Relaxed structures: SnNb2MoS8

One point defect at a time was put into SnNb2MoS8: S vacancy (site 1 of 8); S vacancy (site 7 of 8). The perfect cell has 36 atoms. Its lattice was held, and the atoms relaxed.

SnNb2MoS8 (P3m1), spin-polarized, relaxed in r2SCAN+rVV10:
{"group": "P3m1", "cell": {"a": 3.362, "c": 24.558}, "sites": [["Mo", "1c", "2/3", "1/3", 0.1258], ["Nb", "1a", 0, 0, 0.3743], ["Nb", "1c", "2/3", "1/3", 0.624], ["S", "1a", 0, 0, 0.0647], ["S", "1a", 0, 0, 0.1868], ["S", "1a", 0, 0, 0.5609], ["S", "1a", 0, 0, 0.6872], ["S", "1c", "2/3", "1/3", 0.311], ["S", "1c", "2/3", "1/3", 0.4374], ["S", "1c", "2/3", "1/3", 0.8096], ["S", "1c", "2/3", "1/3", 0.9424], ["Sn", "1a", 0, 0, 0.8759]]}

A neutral S vacancy (site 1 of 8) in SnNb2MoS8 (P3m1), 36-atom cell, spin-polarized, relaxed in r2SCAN+rVV10:
{"group": "P31m", "cell": {"a": 5.823, "c": 24.558}, "sites": [["Mo", "3c", 0, 0.3334, 0.1254], ["Nb", "1a", 0, 0, 0.3735], ["Nb", "2b", "1/3", "2/3", 0.3736], ["Nb", "3c", 0, 0.375, 0.6217], ["S", "1a", 0, 0, 0.0643], ["S", "1a", 0, 0, 0.1865], ["S", "1a", 0, 0, 0.5849], ["S", "2b", "1/3", "2/3", 0.0644], ["S", "2b", "1/3", "2/3", 0.1865], ["S", "2b", "1/3", "2/3", 0.556], ["S", "2b", "1/3", "2/3", 0.6874], ["S", "3c", 0, 0.3296, 0.8095], ["S", "3c", 0, 0.3325, 0.4368], ["S", "3c", 0, 0.3333, 0.3105], ["S", "3c", 0, 0.3364, 0.9423], ["Sn", "1a", 0, 0, 0.8774], ["Sn", "2b", "1/3", "2/3", 0.8753]]}

A neutral S vacancy (site 1 of 8) in SnNb2MoS8 (P3m1), 36-atom cell, spin-polarized, relaxed in rVV10:
{"group": "P31m", "cell": {"a": 5.9, "c": 24.414}, "sites": [["Mo", "3c", 0, 0.3334, 0.1249], ["Nb", "1a", 0, 0, 0.374], ["Nb", "2b", "1/3", "2/3", 0.3739], ["Nb", "3c", 0, 0.3776, 0.6223], ["S", "1a", 0, 0, 0.0626], ["S", "1a", 0, 0, 0.1871], ["S", "1a", 0, 0, 0.587], ["S", "2b", "1/3", "2/3", 0.0628], ["S", "2b", "1/3", "2/3", 0.1872], ["S", "2b", "1/3", "2/3", 0.5552], ["S", "2b", "1/3", "2/3", 0.6893], ["S", "3c", 0, 0.3255, 0.8072], ["S", "3c", 0, 0.3326, 0.4379], ["S", "3c", 0, 0.3333, 0.3099], ["S", "3c", 0, 0.34, 0.9435], ["Sn", "1a", 0, 0, 0.8786], ["Sn", "2b", "1/3", "2/3", 0.8738]]}

A neutral S vacancy (site 7 of 8) in SnNb2MoS8 (P3m1), 36-atom cell, spin-polarized, relaxed in r2SCAN+rVV10:
{"group": "P31m", "cell": {"a": 5.823, "c": 24.558}, "sites": [["Mo", "3c", 0, 0.4023, 0.1272], ["Nb", "1a", 0, 0, 0.377], ["Nb", "2b", "1/3", "2/3", 0.377], ["Nb", "3c", 0, 0.3334, 0.6259], ["S", "1a", 0, 0, 0.1253], ["S", "1a", 0, 0, 0.5629], ["S", "1a", 0, 0, 0.6892], ["S", "2b", "1/3", "2/3", 0.0609], ["S", "2b", "1/3", "2/3", 0.1936], ["S", "2b", "1/3", "2/3", 0.5629], ["S", "2b", "1/3", "2/3", 0.6891], ["S", "3c", 0, 0.3288, 0.9437], ["S", "3c", 0, 0.3329, 0.3137], ["S", "3c", 0, 0.3334, 0.44], ["S", "3c", 0, 0.3369, 0.8108], ["Sn", "1a", 0, 0, 0.8754], ["Sn", "2b", "1/3", "2/3", 0.8779]]}

A neutral S vacancy (site 7 of 8) in SnNb2MoS8 (P3m1), 36-atom cell, spin-polarized, relaxed in rVV10:
{"group": "P31m", "cell": {"a": 5.9, "c": 24.414}, "sites": [["Mo", "3c", 0, 0.3999, 0.1278], ["Nb", "1a", 0, 0, 0.376], ["Nb", "2b", "1/3", "2/3", 0.3761], ["Nb", "3c", 0, 0.3334, 0.6267], ["S", "1a", 0, 0, 0.1177], ["S", "1a", 0, 0, 0.5627], ["S", "1a", 0, 0, 0.6909], ["S", "2b", "1/3", "2/3", 0.0603], ["S", "2b", "1/3", "2/3", 0.1947], ["S", "2b", "1/3", "2/3", 0.5626], ["S", "2b", "1/3", "2/3", 0.6907], ["S", "3c", 0, 0.3252, 0.9465], ["S", "3c", 0, 0.3323, 0.3117], ["S", "3c", 0, 0.3335, 0.4399], ["S", "3c", 0, 0.3398, 0.8098], ["Sn", "1a", 0, 0, 0.8746], ["Sn", "2b", "1/3", "2/3", 0.8795]]}
